Relaxed structures: Ru3IrNi2Al6

In Ru3IrNi2Al6, one Ni atom in 4 (site 2 of 2) was replaced by Cu or Zn. All runs used one cell of 24 atoms, in which the atoms and the lattice relaxed.

Cu substituting for Ni (site 2 of 2) in Ru3IrNi2Al6 (P4mm), 1 in 4, relaxed in PBEsol (VASP):
{"group": "I4mm", "cell": {"a": 5.894, "c": 17.813}, "sites": [["Al", "8c", 0.246, 0.246, 0.3313], ["Al", "8c", 0.2469, 0.2469, 0.5], ["Al", "8c", 0.2494, 0.2494, 0.6686], ["Cu", "2a", 0, 0, 0.915], ["Ir", "4b", 0, 0.5, 0.0824], ["Ni", "2a", 0, 0, 0.0838], ["Ni", "2a", 0, 0, 0.4168], ["Ni", "2a", 0, 0, 0.5848], ["Ru", "2a", 0, 0, 0.2483], ["Ru", "2a", 0, 0, 0.7513], ["Ru", "4b", 0, 0.5, 0.25], ["Ru", "4b", 0, 0.5, 0.418]]}

Zn substituting for Ni (site 2 of 2) in Ru3IrNi2Al6 (P4mm), 1 in 4, relaxed in PBEsol (VASP):
{"group": "I4mm", "cell": {"a": 5.917, "c": 17.822}, "sites": [["Al", "8c", 0.2407, 0.2407, 0.3298], ["Al", "8c", 0.2424, 0.2424, 0.5014], ["Al", "8c", 0.2476, 0.2476, 0.6688], ["Ir", "4b", 0, 0.5, 0.0825], ["Ni", "2a", 0, 0, 0.0835], ["Ni", "2a", 0, 0, 0.4165], ["Ni", "2a", 0, 0, 0.5867], ["Ru", "2a", 0, 0, 0.2456], ["Ru", "2a", 0, 0, 0.754], ["Ru", "4b", 0, 0.5, 0.2498], ["Ru", "4b", 0, 0.5, 0.4181], ["Zn", "2a", 0, 0, 0.9132]]}
